Relaxed structures: Rb5AgO2Te

In Rb5AgO2Te, a fraction x of the Rb atoms was replaced by K. Every composition used one cell of 9 atoms with 5 of these sites, and the atoms and the lattice relaxed.

Rb5AgO2Te (P4/mmm), relaxed in AM05 (VASP):
{"group": "P4/mmm", "cell": {"a": 5.679, "c": 9.575}, "sites": [["Ag", "1b", 0, 0, 0.5], ["O", "2g", 0, 0, 0.2912], ["Rb", "1a", 0, 0, 0], ["Rb", "4i", 0, 0.5, 0.2604], ["Te", "1c", 0.5, 0.5, 0]]}

Rb3K2AgO2Te (P-4m2), relaxed in PBEsol (our DFT code):
{"group": "P-4m2", "cell": {"a": 5.483, "c": 9.485}, "sites": [["Ag", "1d", 0, 0, 0.5], ["K", "2g", 0, 0.5, 0.257], ["O", "2e", 0, 0, 0.2896], ["Rb", "1a", 0, 0, 0], ["Rb", "2g", 0, 0.5, 0.7392], ["Te", "1b", 0.5, 0.5, 0]]}

Rb3K2AgO2Te (P-4m2), relaxed in AM05 (VASP):
{"group": "P-4m2", "cell": {"a": 5.549, "c": 9.569}, "sites": [["Ag", "1d", 0, 0, 0.5], ["K", "2g", 0, 0.5, 0.2572], ["O", "2e", 0, 0, 0.2912], ["Rb", "1a", 0, 0, 0], ["Rb", "2g", 0, 0.5, 0.7385], ["Te", "1b", 0.5, 0.5, 0]]}

Rb3K2AgO2Te (P-4m2), relaxed in HSE06 (VASP):
{"group": "P-4m2", "cell": {"a": 5.539, "c": 9.666}, "sites": [["Ag", "1d", 0, 0, 0.5], ["K", "2g", 0, 0.5, 0.2545], ["O", "2e", 0, 0, 0.2917], ["Rb", "1a", 0, 0, 0], ["Rb", "2g", 0, 0.5, 0.74], ["Te", "1b", 0.5, 0.5, 0]]}

Rb2K3AgO2Te (Pmm2), relaxed in PBEsol (our DFT code):
{"group": "Pmm2", "cell": {"a": 5.336, "b": 5.481, "c": 9.489}, "sites": [["Ag", "1a", 0, 0, 0.5022], ["K", "1b", 0, 0.5, 0.7408], ["K", "1c", 0.5, 0, 0.2563], ["K", "1c", 0.5, 0, 0.742], ["O", "1a", 0, 0, 0.2918], ["O", "1a", 0, 0, 0.7123], ["Rb", "1a", 0, 0, 0.9989], ["Rb", "1b", 0, 0.5, 0.2612], ["Te", "1d", 0.5, 0.5, 0.9944]]}

Rb2K3AgO2Te (Pmm2), relaxed in AM05 (VASP):
{"group": "Pmm2", "cell": {"a": 5.398, "b": 5.545, "c": 9.574}, "sites": [["Ag", "1a", 0, 0, 0.5022], ["K", "1b", 0, 0.5, 0.741], ["K", "1c", 0.5, 0, 0.2572], ["K", "1c", 0.5, 0, 0.7411], ["O", "1a", 0, 0, 0.2934], ["O", "1a", 0, 0, 0.7107], ["Rb", "1a", 0, 0, 0.9985], ["Rb", "1b", 0, 0.5, 0.2615], ["Te", "1d", 0.5, 0.5, 0.9944]]}

Rb2K3AgO2Te (Pmm2), relaxed in HSE06 (VASP):
{"group": "Pmm2", "cell": {"a": 5.39, "b": 5.535, "c": 9.671}, "sites": [["Ag", "1a", 0, 0, 0.5024], ["K", "1b", 0, 0.5, 0.743], ["K", "1c", 0.5, 0, 0.2544], ["K", "1c", 0.5, 0, 0.7434], ["O", "1a", 0, 0, 0.2942], ["O", "1a", 0, 0, 0.7103], ["Rb", "1a", 0, 0, 0.9982], ["Rb", "1b", 0, 0.5, 0.26], ["Te", "1d", 0.5, 0.5, 0.9942]]}

RbK4AgO2Te (P4/mmm), relaxed in PBEsol (our DFT code):
{"group": "P4/mmm", "cell": {"a": 5.339, "c": 9.478}, "sites": [["Ag", "1b", 0, 0, 0.5], ["K", "4i", 0, 0.5, 0.2581], ["O", "2g", 0, 0, 0.2896], ["Rb", "1a", 0, 0, 0], ["Te", "1c", 0.5, 0.5, 0]]}

RbK4AgO2Te (P4/mmm), relaxed in AM05 (VASP):
{"group": "P4/mmm", "cell": {"a": 5.399, "c": 9.563}, "sites": [["Ag", "1b", 0, 0, 0.5], ["K", "4i", 0, 0.5, 0.2586], ["O", "2g", 0, 0, 0.2912], ["Rb", "1a", 0, 0, 0], ["Te", "1c", 0.5, 0.5, 0]]}

RbK4AgO2Te (P4/mmm), relaxed in HSE06 (VASP):
{"group": "P4/mmm", "cell": {"a": 5.392, "c": 9.656}, "sites": [["Ag", "1b", 0, 0, 0.5], ["K", "4i", 0, 0.5, 0.2564], ["O", "2g", 0, 0, 0.2917], ["Rb", "1a", 0, 0, 0], ["Te", "1c", 0.5, 0.5, 0]]}
